Computed properties of Pb2Sn2TeSe3 (I4/mmm)

Pb2Sn2TeSe3 was modelled from PbSnTe2 (P4/mmm; itself made from PbTe by substitution) by replacing 75% of the Te by Se in an ordered pattern.

Method
The geometry is from PBEsol (VASP, 450 eV cutoff) under symmetry constraints. Single-point runs followed with SCAN (VASP). Values from the machine-learned potential PET-OMat-S follow a separate relaxation.

Computing times, on virtual CPUs of a shared server
Method | k-points | One run
PBEsol (VASP) | 5×5×5 | 2 min on 1 CPU
SCAN (VASP) | 5×5×5 | 3.9 min on 1 CPU
PET-OMat-S | n/a | under 1 s on 1 CPU
One run is the wall time to compute the 8-atom cell from scratch, at fixed geometry with those k-points, plus any analysis of its bands, orbitals and charges, which differs between methods.

A machine-learned potential finds that this structure, once disturbed, distorts and gains at least 7 meV per atom. Spin-orbit coupling is left out of the properties listed below, though the crystal holds Pb and Te.

Structure
data_Pb2Sn2TeSe3
_symmetry_space_group_name_H-M 'I4/mmm'
_symmetry_Int_Tables_number 139
_cell_length_a 6.141
_cell_length_b 6.141
_cell_length_c 12.221
_cell_angle_alpha 90
_cell_angle_beta 90
_cell_angle_gamma 90
loop_
_atom_site_label
_atom_site_fract_x
_atom_site_fract_y
_atom_site_fract_z
Sn1 0 0 0.2582
Se1 0 0.5 0.25
Se2 0 0 0.5
Te1 0 0 0
Pb1 0 0.5 0

Sn has 5 Se at 2.95 to 3.07 and 1 Te at 3.16 Å.

Properties
Method | Band gap (eV) | Formation energy (eV/atom) | Volume per atom (Å³)
PBEsol | 0.16 | −0.419 | 28.81
PET-OMat-S | n/a | −0.438 | 30.42
SCAN | 0.00 | n/a | n/a

The PBEsol gap is so narrow that the bands may be crossed or inverted.

Stability
At 0 K, PET-OMat-S finds it unstable, with imaginary vibration at the zone centre (down to 69i cm⁻¹).